Relaxed structures: In3AlP3As

The amount of Si in In3AlP3As was varied, by putting it in place of one P atom (next to 1 Al and 3 In) in cells of 32 and 16 atoms. In each cell the atoms and the lattice relaxed.

Si substituting for P (next to 1 Al and 3 In) in In3AlP3As (P3m1), 8.33% Si, relaxed in r2SCAN (VASP):
{"group": "P3m1", "cell": {"a": 8.234, "c": 13.686}, "sites": [["Al", "1a", 0, 0, 0.5059], ["Al", "3d", 0.0016, 0.5008, 0.5011], ["As", "1c", "2/3", "1/3", 0.071], ["As", "3d", 0.1683, 0.3365, 0.0671], ["In", "1a", 0, 0, 0.9937], ["In", "1c", "2/3", "1/3", 0.2651], ["In", "1c", "2/3", "1/3", 0.7381], ["In", "3d", 0.1652, 0.3305, 0.2595], ["In", "3d", 0.1673, 0.3345, 0.7415], ["In", "3d", 0.5015, 0.0031, 0.9921], ["P", "1a", 0, 0, 0.8071], ["P", "1c", "2/3", "1/3", 0.5503], ["P", "3d", 0.0031, 0.5015, 0.3269], ["P", "3d", 0.1676, 0.3352, 0.5543], ["P", "3d", 0.501, 0.002, 0.8066], ["Si", "1a", 0, 0, 0.3296]]}

Si substituting for P (next to 1 Al and 3 In) in In3AlP3As (P3m1), 8.33% Si, relaxed in PBEsol (VASP):
{"group": "P3m1", "cell": {"a": 8.208, "c": 13.631}, "sites": [["Al", "1a", 0, 0, 0.5068], ["Al", "3d", 0.0017, 0.5009, 0.5015], ["As", "1c", "2/3", "1/3", 0.0716], ["As", "3d", 0.1684, 0.3368, 0.0671], ["In", "1a", 0, 0, 0.9934], ["In", "1c", "2/3", "1/3", 0.266], ["In", "1c", "2/3", "1/3", 0.7375], ["In", "3d", 0.1651, 0.3301, 0.2596], ["In", "3d", 0.1673, 0.3346, 0.7415], ["In", "3d", 0.5018, 0.0036, 0.9917], ["P", "1a", 0, 0, 0.8068], ["P", "1c", "2/3", "1/3", 0.5499], ["P", "3d", 0.0036, 0.5018, 0.3265], ["P", "3d", 0.1676, 0.3352, 0.5545], ["P", "3d", 0.5012, 0.0023, 0.8063], ["Si", "1a", 0, 0, 0.3297]]}

Si substituting for P (next to 1 Al and 3 In) in In3AlP3As (P3m1), 16.7% Si, spin-polarized, relaxed in r2SCAN (VASP):
16
Lattice="0 2.0545 -3.5585 0 2.0545 3.5585 27.6016 0 0" pbc="T T T"
Si 4.578 2.054 -1.186
Al 7.049 2.054 -1.186
P 11.227 2.054 -1.186
In 13.764 2.054 -1.186
P 18.319 2.054 -1.186
Al 20.692 2.054 -1.186
P 24.849 2.054 -1.186
In 27.401 2.054 -1.186
As 0.828 0 0
In 3.445 0 0
P 7.754 0 0
In 10.314 0 0
As 14.792 0 0
In 17.423 0 0
P 21.379 0 0
In 23.952 0 0

Si substituting for P (next to 1 Al and 3 In) in In3AlP3As (P3m1), 16.7% Si, spin-polarized, relaxed in PBEsol (VASP):
16
Lattice="0 2.0474 -3.5463 0 2.0474 3.5463 27.5017 0 0" pbc="T T T"
Si 4.56 2.047 -1.182
Al 7.028 2.047 -1.182
P 11.181 2.047 -1.182
In 13.707 2.047 -1.182
P 18.252 2.047 -1.182
Al 20.626 2.047 -1.182
P 24.755 2.047 -1.182
In 27.296 2.047 -1.182
As 0.829 0 0
In 3.439 0 0
P 7.726 0 0
In 10.274 0 0
As 14.739 0 0
In 17.363 0 0
P 21.303 0 0
In 23.864 0 0
